Computed properties of Ca3ZnSe4 (Pm-3m)

Ca3ZnSe4 was modelled from Mg3CdO4 (Pm-3m) by replacing Cd by Zn, then replacing Mg by Ca, then replacing O by Se.

How was it computed?
The geometry is from r2SCAN (VASP, 520 eV cutoff) under symmetry constraints. Single-point runs followed with mBJ (VASP). Values from PBEsol (VASP) and the machine-learned potential SevenNet-0 follow a separate relaxation.

Computing times, on virtual CPUs of a shared Intel Xeon server
Method | k-points | One run
r2SCAN (VASP) | 5×5×5 | not given
r2SCAN (GPAW) | 5×5×5 | 17 min on 6 CPUs
PBEsol (VASP) | 5×5×5 | not given
mBJ (VASP) | 5×5×5 | not given
HSE06 (PySCF) | 3×3×3 | not given
SevenNet-0 | n/a | under 1 s on 1 CPU
One run is the wall time to compute the 8-atom cell from scratch, at fixed geometry with those k-points, plus any analysis of its bands, orbitals and charges, which differs between methods.

A machine-learned potential finds that this structure, once disturbed, distorts and gains at least 67 meV per atom.

Where are the atoms?
data_Ca3ZnSe4
_symmetry_space_group_name_H-M 'Pm-3m'
_symmetry_Int_Tables_number 221
_cell_length_a 5.822
_cell_length_b 5.822
_cell_length_c 5.822
_cell_angle_alpha 90
_cell_angle_beta 90
_cell_angle_gamma 90
loop_
_atom_site_label
_atom_site_fract_x
_atom_site_fract_y
_atom_site_fract_z
Se1 0 0 0.5
Se2 0.5 0.5 0.5
Ca1 0 0.5 0.5
Zn1 0 0 0

Ca has 6 Se at 2.91 Å; Zn has 6 Se at 2.91 Å.

What does the calculation predict?
Property | Method and value
Band gap (eV) | r2SCAN gives 0.00, PBEsol gives 0.00, mBJ gives 0.46
Formation energy (eV/atom) | r2SCAN gives −1.787, PBEsol gives −1.554, SevenNet-0 gives −1.567
Volume per atom (Å³) | r2SCAN gives 24.66, PBEsol gives 23.89, SevenNet-0 gives 24.82
Bulk modulus (GPa) | PBEsol gives 55, SevenNet-0 gives 52
Harmonic-mean electron mass (m_e) | mBJ gives 0.111
Harmonic-mean hole mass (m_e) | mBJ gives 0.32

It has no band gap in r2SCAN.

What is known of its stability?
At 0 K, PBEsol finds it unstable, with imaginary vibration at the zone centre (down to 105i cm⁻¹).